Relaxed structures: SrCaFeNbO6

In SrCaFeNbO6, every Nb atom was replaced by Ta or Bi. Each began in the structure of SrCaFeNbO6, and the atoms and the lattice relaxed within its symmetry.

SrCaFeNbO6 (F-43m), spin-polarized, unstable to distortion according to a learned potential, relaxed in PBEsol (VASP):
{"group": "F-43m", "cell": {"a": 7.688}, "sites": [["Ca", "4d", 0.25, 0.25, 0.75], ["Fe", "4a", 0, 0, 0], ["Nb", "4b", 0, 0, 0.5], ["O", "24f", 0, 0, 0.2446], ["Sr", "4c", 0.25, 0.25, 0.25]]}

SrCaFeBiO6 (F-43m), held on the lattice of SrCaFeNbO6, spin-polarized, relaxed in PBEsol (VASP):
{"group": "F-43m", "cell": {"a": 7.688}, "sites": [["Bi", "4b", 0, 0, 0.5], ["Ca", "4d", 0.25, 0.25, 0.75], ["Fe", "4a", 0, 0, 0], ["O", "24f", 0, 0, 0.2353], ["Sr", "4c", 0.25, 0.25, 0.25]]}
